Relaxed structures: PdAl

In PdAl, one Al atom in 16 was replaced by Mg, Cr or Mo. All runs used one cell of 32 atoms, in which the atoms and the lattice relaxed.

PdAl (P213), relaxed in PBEsol:
{"group": "P2_13", "cell": {"a": 4.85}, "sites": [["Al", "4a", 0.0943, 0.5943, 0.9057], ["Pd", "4a", 0.1027, 0.1027, 0.1027]]}

Mg substituting for Al in PdAl (P213), 1 in 16, relaxed in PBEsol:
{"group": "R3", "cell": {"a": 13.72, "c": 8.457}, "sites": [["Al", "9b", 0.0001, 0.5009, 0.095], ["Al", "9b", 0.0205, 0.8842, 0.6362], ["Al", "9b", 0.0212, 0.3857, 0.636], ["Al", "9b", 0.0326, 0.8142, 0.9676], ["Al", "9b", 0.1877, 0.7185, 0.9698], ["Mg", "3a", 0, 0, 0.0936], ["Pd", "3a", 0, 0, 0.4035], ["Pd", "9b", 0.0489, 0.7013, 0.2007], ["Pd", "9b", 0.0503, 0.2042, 0.2039], ["Pd", "9b", 0.1355, 0.0156, 0.8613], ["Pd", "9b", 0.1516, 0.4512, 0.1997], ["Pd", "9b", 0.1673, 0.8323, 0.7308]]}

Mg substituting for Al in PdAl (P213), 1 in 16, relaxed in r2SCAN:
{"group": "R3", "cell": {"a": 13.76, "c": 8.484}, "sites": [["Al", "9b", 0.0002, 0.5009, 0.0952], ["Al", "9b", 0.0203, 0.8841, 0.6362], ["Al", "9b", 0.021, 0.3858, 0.6359], ["Al", "9b", 0.0328, 0.8142, 0.9673], ["Al", "9b", 0.1874, 0.7185, 0.9702], ["Mg", "3a", 0, 0, 0.0936], ["Pd", "3a", 0, 0, 0.4036], ["Pd", "9b", 0.0491, 0.7012, 0.2006], ["Pd", "9b", 0.0504, 0.2039, 0.2037], ["Pd", "9b", 0.1356, 0.0158, 0.8612], ["Pd", "9b", 0.1513, 0.4511, 0.1996], ["Pd", "9b", 0.1674, 0.8322, 0.731]]}

Cr substituting for Al in PdAl (P213), 1 in 16, spin-polarized, relaxed in PBEsol:
{"group": "R3", "cell": {"a": 13.691, "c": 8.452}, "sites": [["Al", "9b", 0.0204, 0.3851, 0.6351], ["Al", "9b", 0.0208, 0.8844, 0.6366], ["Al", "9b", 0.0316, 0.8153, 0.9702], ["Al", "9b", 0.1663, 0.8329, 0.4275], ["Al", "9b", 0.1887, 0.7178, 0.9661], ["Cr", "3a", 0, 0, 0.0989], ["Pd", "3a", 0, 0, 0.4095], ["Pd", "9b", 0.0484, 0.6999, 0.1993], ["Pd", "9b", 0.0499, 0.2024, 0.2015], ["Pd", "9b", 0.1346, 0.0168, 0.8635], ["Pd", "9b", 0.1514, 0.4502, 0.1994], ["Pd", "9b", 0.1665, 0.3337, 0.7313]]}

Cr substituting for Al in PdAl (P213), 1 in 16, spin-polarized, relaxed in r2SCAN:
{"group": "R3", "cell": {"a": 13.739, "c": 8.491}, "sites": [["Al", "9b", 0.0001, 0.5008, 0.0947], ["Al", "9b", 0.0204, 0.3853, 0.6357], ["Al", "9b", 0.0207, 0.8841, 0.6365], ["Al", "9b", 0.0321, 0.8155, 0.9695], ["Al", "9b", 0.1885, 0.718, 0.967], ["Cr", "3a", 0, 0, 0.097], ["Pd", "3a", 0, 0, 0.4099], ["Pd", "9b", 0.0486, 0.7002, 0.1995], ["Pd", "9b", 0.0504, 0.2034, 0.2028], ["Pd", "9b", 0.1359, 0.017, 0.8612], ["Pd", "9b", 0.1512, 0.4503, 0.1993], ["Pd", "9b", 0.167, 0.3344, 0.7315]]}

Mo substituting for Al in PdAl (P213), 1 in 16, relaxed in PBEsol:
{"group": "R3", "cell": {"a": 13.722, "c": 8.468}, "sites": [["Al", "9b", 0.0197, 0.3841, 0.6337], ["Al", "9b", 0.0208, 0.8831, 0.6374], ["Al", "9b", 0.031, 0.8141, 0.9695], ["Al", "9b", 0.1672, 0.3344, 0.4268], ["Al", "9b", 0.1874, 0.7181, 0.9665], ["Mo", "3a", 0, 0, 0.1067], ["Pd", "3a", 0, 0, 0.418], ["Pd", "9b", 0.0487, 0.6991, 0.1976], ["Pd", "9b", 0.05, 0.2021, 0.199], ["Pd", "9b", 0.1334, 0.0165, 0.8639], ["Pd", "9b", 0.1508, 0.4499, 0.1992], ["Pd", "9b", 0.1662, 0.3336, 0.7314]]}

Mo substituting for Al in PdAl (P213), 1 in 16, relaxed in r2SCAN:
{"group": "R3", "cell": {"a": 13.767, "c": 8.493}, "sites": [["Al", "9b", 0.0195, 0.3839, 0.6337], ["Al", "9b", 0.0207, 0.8828, 0.6376], ["Al", "9b", 0.0313, 0.814, 0.9691], ["Al", "9b", 0.1672, 0.3346, 0.4269], ["Al", "9b", 0.1869, 0.7182, 0.9667], ["Mo", "3a", 0, 0, 0.1071], ["Pd", "3a", 0, 0, 0.4189], ["Pd", "9b", 0.0489, 0.699, 0.1975], ["Pd", "9b", 0.0501, 0.2021, 0.1989], ["Pd", "9b", 0.1336, 0.0166, 0.8636], ["Pd", "9b", 0.1506, 0.4499, 0.1991], ["Pd", "9b", 0.1663, 0.3338, 0.7316]]}
